Cubic Cs2SrCaI6 from first principles

This crystal was modelled from Cs2SrCaH6 (Fm-3m) by replacing H by I.

Structure relaxed by HSE06 in the program VASP. Relaxed separately: r2SCAN (VASP) and the machine-learned potential PET-MAD-S 1.6.

Computing times, on virtual CPUs of a shared Intel Xeon server
Method | k-points | One run
HSE06 (VASP) | 2×2×2 | 8.5 min on 2 CPUs
r2SCAN (VASP) | 4×4×4 | 3.8 min on 2 CPUs
r2SCAN+D3(BJ) (VASP) | 4×4×4 | 9.6 min on 1 CPU
DD-RSH-CAM (VASP) | 2×2×2 | 3.9 min on 4 CPUs
PET-MAD-S 1.6 | n/a | under 1 s on 1 CPU
One run is the wall time to compute the 10-atom cell from scratch, at fixed geometry with those k-points, plus any analysis of its bands, orbitals and charges, which differs between methods. One run of DD-RSH-CAM (VASP) leaves out the run for its permittivity. Semilocal runs correct the energies, forces and stresses of HSE06 (VASP) for a coarse k-mesh, and a single run's time leaves them out.

A machine-learned potential finds that this structure, once disturbed, distorts and gains at least 17 meV per atom. Spin-orbit coupling is left out of the properties listed below, though the crystal holds I. The formation energy's elemental references include the I2 molecule. The HSE06 k-mesh is coarse, which can put its gap about 0.05 eV off.

The crystal is cubic (Fm-3m). Its primitive cell in extended XYZ format, in Å:
10
Lattice="0 6.3225 6.3225 6.3225 0 6.3225 6.3225 6.3225 0" pbc="T T T"
I 3.223 6.323 6.323
I 9.422 6.323 6.323
I 6.323 3.223 6.323
I 6.323 9.422 6.323
I 6.323 6.323 3.223
I 6.323 6.323 9.422
Ca 6.323 6.323 6.323
Sr 0 0 0
Cs 3.161 3.161 3.161
Cs 9.484 9.484 9.484

Property | Method and value
Band gap (eV) | HSE06 gives 4.65, r2SCAN gives 4.36
Formation energy (eV/atom) | HSE06 gives −1.851, r2SCAN gives −2.002, PET-MAD-S 1.6 gives −2.006
Volume per atom (Å³) | HSE06 gives 50.55, r2SCAN gives 50.07, PET-MAD-S 1.6 gives 49.73
Bulk modulus (GPa) | PET-MAD-S 1.6 gives 15

In HSE06 the gap is direct; the valence edge is mainly I p; the conduction edge is mainly I s. The hybrid DD-RSH-CAM in the program VASP disagrees on the band gap, giving 5.87 eV.

At 0 K, HSE06 finds a vibration that is very soft or unstable.